Relaxed structures: InGa3P2Sb2

A uniaxial stress strained InGa3P2Sb2 along [100]. Positive strain is tensile. Indices refer to the conventional cell of the ordered crystal (Cmm2). On the tetragonal axes of the simpler crystal in which Ga and In aren't told apart, [100] is of the type <100>. The atoms and the rest of the lattice relaxed, so that the only stress is the imposed one.

InGa3P2Sb2 (Cmm2), relaxed in N12 (VASP):
{"group": "Cmm2", "cell": {"a": 8.251, "b": 8.306, "c": 5.893}, "sites": [["Ga", "2b", 0, 0.5, 0.4711], ["Ga", "4c", 0.25, 0.25, 0.0259], ["In", "2a", 0, 0, 0.4729], ["P", "4e", 0, 0.2596, 0.2422], ["Sb", "4d", 0.2412, 0.5, 0.7599]]}

InGa3P2Sb2 (Cmm2), -3% uniaxial strain along [100], relaxed in r2SCAN (VASP):
{"group": "Cmm2", "cell": {"a": 8.059, "b": 8.37, "c": 5.995}, "sites": [["Ga", "2b", 0, 0.5, 0.4746], ["Ga", "4c", 0.25, 0.25, 0.0233], ["In", "2a", 0, 0, 0.4666], ["P", "4e", 0, 0.2614, 0.2437], ["Sb", "4d", 0.2434, 0.5, 0.7624]]}

InGa3P2Sb2 (Cmm2), -3% uniaxial strain along [100], relaxed in PBEsol (VASP):
{"group": "Cmm2", "cell": {"a": 8.016, "b": 8.366, "c": 5.987}, "sites": [["Ga", "2b", 0, 0.5, 0.4724], ["Ga", "4c", 0.25, 0.25, 0.0234], ["In", "2a", 0, 0, 0.4653], ["P", "4e", 0, 0.2611, 0.2442], ["Sb", "4d", 0.2432, 0.5, 0.7635]]}

InGa3P2Sb2 (Cmm2), -3% uniaxial strain along [100], relaxed in N12 (VASP):
{"group": "Cmm2", "cell": {"a": 8.0, "b": 8.321, "c": 5.972}, "sites": [["Ga", "2b", 0, 0.5, 0.4707], ["Ga", "4c", 0.25, 0.25, 0.0241], ["In", "2a", 0, 0, 0.4679], ["P", "4e", 0, 0.2602, 0.2441], ["Sb", "4d", 0.242, 0.5, 0.7625]]}

InGa3P2Sb2 (Cmm2), -1.5% uniaxial strain along [100], relaxed in r2SCAN (VASP):
{"group": "Cmm2", "cell": {"a": 8.184, "b": 8.366, "c": 5.959}, "sites": [["Ga", "2b", 0, 0.5, 0.4743], ["Ga", "4c", 0.25, 0.25, 0.024], ["In", "2a", 0, 0, 0.4696], ["P", "4e", 0, 0.2609, 0.2429], ["Sb", "4d", 0.2427, 0.5, 0.7612]]}

InGa3P2Sb2 (Cmm2), -1.5% uniaxial strain along [100], relaxed in PBEsol (VASP):
{"group": "Cmm2", "cell": {"a": 8.14, "b": 8.345, "c": 5.947}, "sites": [["Ga", "2a", 0, 0, 0.5274], ["Ga", "4c", 0.25, 0.25, 0.9755], ["In", "2b", 0, 0.5, 0.5311], ["P", "4e", 0, 0.2394, 0.7569], ["Sb", "4d", 0.2424, 0, 0.2384]]}

InGa3P2Sb2 (Cmm2), -1.5% uniaxial strain along [100], relaxed in N12 (VASP):
{"group": "Cmm2", "cell": {"a": 8.124, "b": 8.316, "c": 5.935}, "sites": [["Ga", "2b", 0, 0.5, 0.4703], ["Ga", "4c", 0.25, 0.25, 0.025], ["In", "2a", 0, 0, 0.4707], ["P", "4e", 0, 0.2597, 0.2431], ["Sb", "4d", 0.2413, 0.5, 0.7613]]}

InGa3P2Sb2 (Cmm2), +1.5% uniaxial strain along [100], relaxed in r2SCAN (VASP):
{"group": "Cmm2", "cell": {"a": 8.358, "b": 8.433, "c": 5.882}, "sites": [["Ga", "2a", 0, 0, 0.4741], ["Ga", "4c", 0.25, 0.25, 0.0257], ["In", "2b", 0, 0.5, 0.4744], ["P", "4d", 0.2397, 0, 0.2412], ["Sb", "4e", 0, 0.2417, 0.7588]]}

InGa3P2Sb2 (Cmm2), +1.5% uniaxial strain along [100], relaxed in PBEsol (VASP):
{"group": "Cmm2", "cell": {"a": 8.332, "b": 8.388, "c": 5.869}, "sites": [["Ga", "2b", 0, 0.5, 0.5278], ["Ga", "4c", 0.25, 0.25, 0.9736], ["In", "2a", 0, 0, 0.5256], ["P", "4d", 0.2402, 0.5, 0.7588], ["Sb", "4e", 0, 0.2589, 0.2409]]}

InGa3P2Sb2 (Cmm2), +1.5% uniaxial strain along [100], relaxed in N12 (VASP):
{"group": "Cmm2", "cell": {"a": 8.299, "b": 8.372, "c": 5.851}, "sites": [["Ga", "2b", 0, 0.5, 0.5277], ["Ga", "4c", 0.25, 0.25, 0.9733], ["In", "2a", 0, 0, 0.5255], ["P", "4d", 0.2403, 0.5, 0.7588], ["Sb", "4e", 0, 0.2587, 0.2413]]}

InGa3P2Sb2 (Cmm2), +3% uniaxial strain along [100], relaxed in r2SCAN (VASP):
{"group": "Cmm2", "cell": {"a": 8.355, "b": 8.558, "c": 5.843}, "sites": [["Ga", "2a", 0, 0, 0.4742], ["Ga", "4c", 0.25, 0.25, 0.0266], ["In", "2b", 0, 0.5, 0.4766], ["P", "4d", 0.24, 0, 0.2404], ["Sb", "4e", 0, 0.2414, 0.7577]]}

InGa3P2Sb2 (Cmm2), +3% uniaxial strain along [100], relaxed in PBEsol (VASP):
{"group": "Cmm2", "cell": {"a": 8.306, "b": 8.512, "c": 5.828}, "sites": [["Ga", "2a", 0, 0, 0.474], ["Ga", "4c", 0.25, 0.25, 0.0282], ["In", "2b", 0, 0.5, 0.4762], ["P", "4d", 0.24, 0, 0.2397], ["Sb", "4e", 0, 0.2414, 0.7571]]}

InGa3P2Sb2 (Cmm2), +3% uniaxial strain along [100], relaxed in N12 (VASP):
{"group": "Cmm2", "cell": {"a": 8.298, "b": 8.495, "c": 5.811}, "sites": [["Ga", "2a", 0, 0, 0.4728], ["Ga", "4c", 0.25, 0.25, 0.0275], ["In", "2b", 0, 0.5, 0.4763], ["P", "4d", 0.2404, 0, 0.2404], ["Sb", "4e", 0, 0.2412, 0.7576]]}

InGa3P2Sb2 (Cmm2), +3% uniaxial strain along [100], other dimensions held, relaxed in r2SCAN (VASP):
{"group": "Cmm2", "cell": {"a": 8.361, "b": 8.558, "c": 5.918}, "sites": [["Ga", "2b", 0, 0.5, 0.5257], ["Ga", "4c", 0.25, 0.25, 0.9739], ["In", "2a", 0, 0, 0.5232], ["P", "4d", 0.2401, 0.5, 0.7593], ["Sb", "4e", 0, 0.2585, 0.2423]]}

InGa3P2Sb2 (Cmm2), +3% uniaxial strain along [100], other dimensions held, relaxed in PBEsol (VASP):
{"group": "Cmm2", "cell": {"a": 8.335, "b": 8.512, "c": 5.909}, "sites": [["Ga", "2a", 0, 0, 0.4735], ["Ga", "4c", 0.25, 0.25, 0.0274], ["In", "2b", 0, 0.5, 0.4763], ["P", "4d", 0.2403, 0, 0.2404], ["Sb", "4e", 0, 0.2413, 0.7573]]}

InGa3P2Sb2 (Cmm2), +3% uniaxial strain along [100], other dimensions held, relaxed in N12 (VASP):
{"group": "Cmm2", "cell": {"a": 8.298, "b": 8.495, "c": 5.898}, "sites": [["Ga", "2b", 0, 0.5, 0.5267], ["Ga", "4c", 0.25, 0.25, 0.9729], ["In", "2a", 0, 0, 0.5238], ["P", "4d", 0.2404, 0.5, 0.7594], ["Sb", "4e", 0, 0.2586, 0.2425]]}
